Magnetic moments of Lu3Fe4Ge4 (Immm)

The starting structure is that of Lu3Cu4Ge4 (Immm), with Cu replaced by Fe.

VASP relaxed the atoms and the lattice in PBE, with PBE PAW potentials (Fe_pv, Ge_d, Lu_3), a 520 eV cutoff, Gaussian smearing of 0.1 eV and 7×4×2 k-points along the computed cell's own vectors. The spins are collinear and spin–orbit coupling is left out, so no moment has an orbital part. An atom's moment is the part within a sphere round it, so the atoms' moments needn't add up to the cell's. In a test, such moments on V to Ni lay typically 0.2 to 0.4 μB from measured ordered moments. In a test, a search of spin orders like the one below ended with antiparallel spins for three in four known antiferromagnets, and with parallel ones for seven in eight ferromagnets.

Computing times, on virtual CPUs of a shared Intel Xeon server
Method | k-points | Work | Runs | Total CPU time
PBE (VASP) | 7×4×2 | 1 cell of 22 atoms, relaxed | 8 | 18 h
A total includes any relaxation, mostly from another method's geometry, and further runs for band edges, spin states, other properties or references, whose cells and meshes can differ.

The PBE formation energy is against the pure elements, each relaxed by the same method, and has no fitted corrections. In a test on known compounds, such values lay typically 0.05 eV per atom from measured enthalpies, and over 0.18 in one case of ten. It doesn't show whether the crystal is stable against other compounds.

The crystal is orthorhombic (Immm). Its 22-atom cell in extended XYZ format, in Å:
22
Lattice="-4.084 0 0 0 6.7708 0 0 0 -13.2148" pbc="T T T"
Fe 0 1.246 -4.241
Fe 0 5.525 -4.241
Fe -2.042 4.632 -2.367
Fe -2.042 2.139 -2.367
Fe -2.042 4.632 -10.848
Fe -2.042 2.139 -10.848
Fe 0 1.246 -8.974
Fe 0 5.525 -8.974
Ge 0 3.385 -2.935
Ge -2.042 0 -3.672
Ge -2.042 1.328 0
Ge -2.042 5.443 0
Ge -2.042 0 -9.543
Ge 0 3.385 -10.28
Ge 0 4.713 -6.607
Ge 0 2.058 -6.607
Lu 0 3.385 0
Lu 0 0 -1.669
Lu -2.042 3.385 -4.938
Lu -2.042 0 -6.607
Lu -2.042 3.385 -8.277
Lu 0 0 -11.546

Spin moments in μB, in the same order of atoms:
PBE: 1.95 1.95 1.95 1.95 −1.95 −1.95 −1.95 −1.95 −0.07 −0.07 0.00 0.00 0.07 0.07 0.00 0.00 0.00 −0.12 −0.12 0.00 0.12 0.12

Net spin moment of the 22-atom cell: PBE gives 0.00 μB
Formation energy: PBE gives −0.494 eV/atom
Volume: PBE gives 16.61 Å³ per atom

In PBE the state given has antiparallel spins that cancel, and no gap or one of under 0.1 eV. Its spins started with sizes of 3 μB on Fe. The cell was doubled to hold this order. The crystal was first relaxed from a start with parallel spins, and two other patterns of signs were then tried at that geometry. The lower lay 19 meV per atom of Fe below the first state, so it was relaxed in its turn and is the one given. The first had parallel spins, with a net moment of 15.17 μB for this cell. An order that wasn't tried may lie lower. The relaxation kept the symmetry of the atoms and their starting spins. Any distortions of under 0.02 Å were then averaged out.